Relaxed structures: Cd4HgSe2Te3

Biaxial strain was applied to Cd4HgSe2Te3 in the (100) plane. Positive strain is tensile. Indices refer to the conventional cell of the ordered crystal (Imm2). On the tetragonal axes of the simpler crystal in which Hg and Cd aren't told apart, (100) is of the type {100}. The atoms and the rest of the lattice relaxed, so that the only stress is the imposed one.

Cd4HgSe2Te3 (Imm2), -1% biaxial strain in the (100) plane, relaxed in PBEsol (VASP):
{"group": "Imm2", "cell": {"a": 4.459, "b": 4.548, "c": 31.042}, "sites": [["Cd", "2b", 0, 0.5, 0.0003], ["Cd", "2b", 0, 0.5, 0.4096], ["Cd", "2b", 0, 0.5, 0.5911], ["Cd", "2b", 0, 0.5, 0.8038], ["Hg", "2b", 0, 0.5, 0.1973], ["Se", "2a", 0, 0, 0.0447], ["Se", "2a", 0, 0, 0.4543], ["Te", "2a", 0, 0, 0.2499], ["Te", "2a", 0, 0, 0.6431], ["Te", "2a", 0, 0, 0.8559]]}

Cd4HgSe2Te3 (Imm2), -1% biaxial strain in the (100) plane, relaxed in r2SCAN (VASP):
{"group": "Imm2", "cell": {"a": 4.501, "b": 4.589, "c": 31.349}, "sites": [["Cd", "2b", 0, 0.5, 0.0003], ["Cd", "2b", 0, 0.5, 0.4099], ["Cd", "2b", 0, 0.5, 0.5909], ["Cd", "2b", 0, 0.5, 0.8038], ["Hg", "2b", 0, 0.5, 0.1972], ["Se", "2a", 0, 0, 0.0445], ["Se", "2a", 0, 0, 0.4545], ["Te", "2a", 0, 0, 0.2499], ["Te", "2a", 0, 0, 0.6429], ["Te", "2a", 0, 0, 0.8561]]}

Cd4HgSe2Te3 (Imm2), -1% biaxial strain in the (100) plane, relaxed in PBE (CP2K):
{"group": "Imm2", "cell": {"a": 4.56, "b": 4.647, "c": 31.886}, "sites": [["Cd", "2a", 0, 0, 0.0002], ["Cd", "2a", 0, 0, 0.4096], ["Cd", "2a", 0, 0, 0.591], ["Cd", "2a", 0, 0, 0.8038], ["Hg", "2a", 0, 0, 0.1973], ["Se", "2b", 0, 0.5, 0.0447], ["Se", "2b", 0, 0.5, 0.4543], ["Te", "2b", 0, 0.5, 0.2501], ["Te", "2b", 0, 0.5, 0.6431], ["Te", "2b", 0, 0.5, 0.856]]}

Cd4HgSe2Te3 (Imm2), -0.5% biaxial strain in the (100) plane, relaxed in PBEsol (VASP):
{"group": "Imm2", "cell": {"a": 4.482, "b": 4.525, "c": 31.199}, "sites": [["Cd", "2a", 0, 0, 0.0001], ["Cd", "2a", 0, 0, 0.4093], ["Cd", "2a", 0, 0, 0.591], ["Cd", "2a", 0, 0, 0.8035], ["Hg", "2a", 0, 0, 0.1971], ["Se", "2b", 0, 0.5, 0.0449], ["Se", "2b", 0, 0.5, 0.4545], ["Te", "2b", 0, 0.5, 0.2501], ["Te", "2b", 0, 0.5, 0.6434], ["Te", "2b", 0, 0.5, 0.856]]}

Cd4HgSe2Te3 (Imm2), -0.5% biaxial strain in the (100) plane, relaxed in r2SCAN (VASP):
{"group": "Imm2", "cell": {"a": 4.524, "b": 4.567, "c": 31.508}, "sites": [["Cd", "2a", 0, 0, 0.0001], ["Cd", "2a", 0, 0, 0.4096], ["Cd", "2a", 0, 0, 0.5908], ["Cd", "2a", 0, 0, 0.8035], ["Hg", "2a", 0, 0, 0.197], ["Se", "2b", 0, 0.5, 0.0448], ["Se", "2b", 0, 0.5, 0.4547], ["Te", "2b", 0, 0.5, 0.2501], ["Te", "2b", 0, 0.5, 0.6432], ["Te", "2b", 0, 0.5, 0.8562]]}

Cd4HgSe2Te3 (Imm2), -0.5% biaxial strain in the (100) plane, relaxed in PBE (CP2K):
{"group": "Imm2", "cell": {"a": 4.583, "b": 4.626, "c": 32.047}, "sites": [["Cd", "2a", 0, 0, 0], ["Cd", "2a", 0, 0, 0.4093], ["Cd", "2a", 0, 0, 0.5908], ["Cd", "2a", 0, 0, 0.8036], ["Hg", "2a", 0, 0, 0.1971], ["Se", "2b", 0, 0.5, 0.0449], ["Se", "2b", 0, 0.5, 0.4544], ["Te", "2b", 0, 0.5, 0.2503], ["Te", "2b", 0, 0.5, 0.6433], ["Te", "2b", 0, 0.5, 0.8561]]}

Cd4HgSe2Te3 (Imm2), +0.5% biaxial strain in the (100) plane, relaxed in PBEsol (VASP):
{"group": "Imm2", "cell": {"a": 4.482, "b": 4.527, "c": 31.512}, "sites": [["Cd", "2a", 0, 0, 0.0002], ["Cd", "2a", 0, 0, 0.197], ["Cd", "2a", 0, 0, 0.4093], ["Cd", "2a", 0, 0, 0.5912], ["Hg", "2a", 0, 0, 0.8033], ["Se", "2b", 0, 0.5, 0.0452], ["Se", "2b", 0, 0.5, 0.4545], ["Te", "2b", 0, 0.5, 0.2495], ["Te", "2b", 0, 0.5, 0.6437], ["Te", "2b", 0, 0.5, 0.8561]]}

Cd4HgSe2Te3 (Imm2), +0.5% biaxial strain in the (100) plane, relaxed in r2SCAN (VASP):
{"group": "Imm2", "cell": {"a": 4.524, "b": 4.569, "c": 31.824}, "sites": [["Cd", "2a", 0, 0, 0.0002], ["Cd", "2a", 0, 0, 0.1969], ["Cd", "2a", 0, 0, 0.4095], ["Cd", "2a", 0, 0, 0.591], ["Hg", "2a", 0, 0, 0.8034], ["Se", "2b", 0, 0.5, 0.045], ["Se", "2b", 0, 0.5, 0.4547], ["Te", "2b", 0, 0.5, 0.2495], ["Te", "2b", 0, 0.5, 0.6435], ["Te", "2b", 0, 0.5, 0.8563]]}

Cd4HgSe2Te3 (Imm2), +0.5% biaxial strain in the (100) plane, relaxed in PBE (CP2K):
{"group": "Imm2", "cell": {"a": 4.584, "b": 4.629, "c": 32.369}, "sites": [["Cd", "2b", 0, 0.5, 0.0003], ["Cd", "2b", 0, 0.5, 0.1968], ["Cd", "2b", 0, 0.5, 0.4094], ["Cd", "2b", 0, 0.5, 0.5912], ["Hg", "2b", 0, 0.5, 0.8033], ["Se", "2a", 0, 0, 0.0453], ["Se", "2a", 0, 0, 0.4546], ["Te", "2a", 0, 0, 0.2494], ["Te", "2a", 0, 0, 0.6436], ["Te", "2a", 0, 0, 0.8562]]}

Cd4HgSe2Te3 (Imm2), +1% biaxial strain in the (100) plane, relaxed in PBEsol (VASP):
{"group": "Imm2", "cell": {"a": 4.461, "b": 4.549, "c": 31.669}, "sites": [["Cd", "2b", 0, 0.5, 0.0004], ["Cd", "2b", 0, 0.5, 0.1972], ["Cd", "2b", 0, 0.5, 0.4094], ["Cd", "2b", 0, 0.5, 0.5915], ["Hg", "2b", 0, 0.5, 0.8035], ["Se", "2a", 0, 0, 0.045], ["Se", "2a", 0, 0, 0.4543], ["Te", "2a", 0, 0, 0.2493], ["Te", "2a", 0, 0, 0.6435], ["Te", "2a", 0, 0, 0.8559]]}

Cd4HgSe2Te3 (Imm2), +1% biaxial strain in the (100) plane, relaxed in r2SCAN (VASP):
{"group": "Imm2", "cell": {"a": 4.503, "b": 4.592, "c": 31.983}, "sites": [["Cd", "2b", 0, 0.5, 0.0004], ["Cd", "2b", 0, 0.5, 0.1971], ["Cd", "2b", 0, 0.5, 0.4096], ["Cd", "2b", 0, 0.5, 0.5912], ["Hg", "2b", 0, 0.5, 0.8036], ["Se", "2a", 0, 0, 0.0448], ["Se", "2a", 0, 0, 0.4544], ["Te", "2a", 0, 0, 0.2494], ["Te", "2a", 0, 0, 0.6433], ["Te", "2a", 0, 0, 0.8561]]}

Cd4HgSe2Te3 (Imm2), +1% biaxial strain in the (100) plane, relaxed in PBE (CP2K):
{"group": "Imm2", "cell": {"a": 4.564, "b": 4.652, "c": 32.53}, "sites": [["Cd", "2b", 0, 0.5, 0.0004], ["Cd", "2b", 0, 0.5, 0.197], ["Cd", "2b", 0, 0.5, 0.4095], ["Cd", "2b", 0, 0.5, 0.5914], ["Hg", "2b", 0, 0.5, 0.8035], ["Se", "2a", 0, 0, 0.0451], ["Se", "2a", 0, 0, 0.4544], ["Te", "2a", 0, 0, 0.2492], ["Te", "2a", 0, 0, 0.6435], ["Te", "2a", 0, 0, 0.856]]}

Cd4HgSe2Te3 (Imm2), +1% biaxial strain in the (100) plane, other dimensions held, relaxed in PBEsol (VASP):
{"group": "Imm2", "cell": {"a": 4.503, "b": 4.549, "c": 31.669}, "sites": [["Cd", "2b", 0, 0.5, 0.0002], ["Cd", "2b", 0, 0.5, 0.197], ["Cd", "2b", 0, 0.5, 0.4092], ["Cd", "2b", 0, 0.5, 0.5913], ["Hg", "2b", 0, 0.5, 0.8033], ["Se", "2a", 0, 0, 0.0452], ["Se", "2a", 0, 0, 0.4545], ["Te", "2a", 0, 0, 0.2495], ["Te", "2a", 0, 0, 0.6437], ["Te", "2a", 0, 0, 0.8561]]}

Cd4HgSe2Te3 (Imm2), +1% biaxial strain in the (100) plane, other dimensions held, relaxed in r2SCAN (VASP):
{"group": "Imm2", "cell": {"a": 4.545, "b": 4.592, "c": 31.983}, "sites": [["Cd", "2a", 0, 0, 0.0002], ["Cd", "2a", 0, 0, 0.1969], ["Cd", "2a", 0, 0, 0.4094], ["Cd", "2a", 0, 0, 0.591], ["Hg", "2a", 0, 0, 0.8034], ["Se", "2b", 0, 0.5, 0.045], ["Se", "2b", 0, 0.5, 0.4547], ["Te", "2b", 0, 0.5, 0.2495], ["Te", "2b", 0, 0.5, 0.6435], ["Te", "2b", 0, 0.5, 0.8563]]}

Cd4HgSe2Te3 (Imm2), +1% biaxial strain in the (100) plane, other dimensions held, relaxed in PBE (CP2K):
{"group": "Imm2", "cell": {"a": 4.605, "b": 4.652, "c": 32.53}, "sites": [["Cd", "2a", 0, 0, 0.0002], ["Cd", "2a", 0, 0, 0.1968], ["Cd", "2a", 0, 0, 0.4094], ["Cd", "2a", 0, 0, 0.5912], ["Hg", "2a", 0, 0, 0.8033], ["Se", "2b", 0, 0.5, 0.0453], ["Se", "2b", 0, 0.5, 0.4546], ["Te", "2b", 0, 0.5, 0.2494], ["Te", "2b", 0, 0.5, 0.6437], ["Te", "2b", 0, 0.5, 0.8562]]}
